Relaxed structures: Ga6N3P2As

One point defect at a time was put into Ga6N3P2As: Ga vacancy (site 1 of 6); Ga vacancy (site 5 of 6). The perfect cell has 24 atoms. Its lattice was held, and the atoms relaxed.

Ga6N3P2As (P1), relaxed in PBEsol (VASP):
24
Lattice="-0.0043 -3.5124 5.7493 0.0043 -3.5124 -5.7493 9.3202 1.7562 -0.0069" pbc="T T T"
P 4.355 -3.513 -3.614
N 7.241 -1.756 -3.516
Ga 2.177 -3.513 -2.981
Ga 7.959 -3.513 -2.713
Ga 5.464 -1.756 -2.689
N 5.4 -5.269 -0.708
P 2.122 -3.512 -0.724
N 8.028 -3.512 -0.677
N 5.4 -1.756 -0.708
N 8.028 0 -0.677
Ga 0.667 -5.268 -0.272
Ga 0.667 -1.756 -0.272
Ga 4.496 -3.513 -0.178
Ga 4.496 0 -0.178
Ga 7.22 -5.269 0.134
Ga 7.22 -1.756 0.134
As 0.804 -5.269 2.085
P 4.35 -3.513 2.136
As 0.804 -1.756 2.085
N 7.237 -1.756 2.233
Ga 2.173 -3.513 2.768
Ga 7.955 -3.513 3.036
Ga 5.46 -1.756 3.06
P 2.118 -3.512 5.026

A neutral Ga vacancy (site 1 of 6) in Ga6N3P2As (P1), 24-atom cell, relaxed in PBEsol (VASP):
23
Lattice="-0.0043 -3.5124 5.7493 0.0043 -3.5124 -5.7493 9.3202 1.7562 -0.0069" pbc="T T T"
P 4.099 -3.528 -3.505
As 1.027 -2.124 -3.491
N 7.235 -1.755 -3.523
Ga 8.054 -3.499 -2.747
Ga 5.444 -1.812 -2.735
P 1.954 -3.515 -1.02
N 5.37 -5.282 -0.737
N 5.377 -1.75 -0.732
N 8.029 -3.525 -0.648
N 8.025 0.011 -0.645
Ga 4.416 -3.517 -0.302
Ga 0.642 -5.277 -0.163
Ga 0.641 -1.749 -0.167
Ga 4.477 -0.005 -0.084
Ga 7.182 -5.266 0.13
Ga 7.206 -1.761 0.117
P 4.349 -3.505 2.044
N 7.306 -1.756 2.226
As 1.032 -1.365 2.261
Ga 2.172 -3.5 2.726
Ga 8.037 -3.525 3.01
Ga 5.481 -1.703 3.011
P 2.11 -3.513 4.995

A neutral Ga vacancy (site 5 of 6) in Ga6N3P2As (P1), 24-atom cell, relaxed in PBEsol (VASP):
23
Lattice="-0.0043 -3.5124 5.7493 0.0043 -3.5124 -5.7493 9.3202 1.7562 -0.0069" pbc="T T T"
P 4.329 -3.517 -3.629
N 7.32 -1.808 -3.487
Ga 2.052 -3.98 -3.206
As 8.314 -3.497 -2.813
Ga 5.49 -1.778 -2.698
P 2.158 -3.556 -0.863
N 5.484 -5.271 -0.733
N 8.105 -3.504 -0.718
N 5.46 -1.744 -0.721
N 8.191 0.006 -0.576
Ga 0.739 -5.262 -0.186
Ga 4.545 -3.527 -0.198
Ga 0.87 -1.75 -0.15
Ga 4.53 0.022 -0.2
Ga 7.29 -5.286 0.111
Ga 7.288 -1.726 0.101
P 4.415 -3.493 2.123
As 0.989 -5.286 2.157
N 7.369 -1.687 2.256
Ga 2.111 -3.111 2.55
Ga 5.549 -1.715 3.019
Ga 8.114 -3.506 3.08
P 2.15 -3.46 4.89
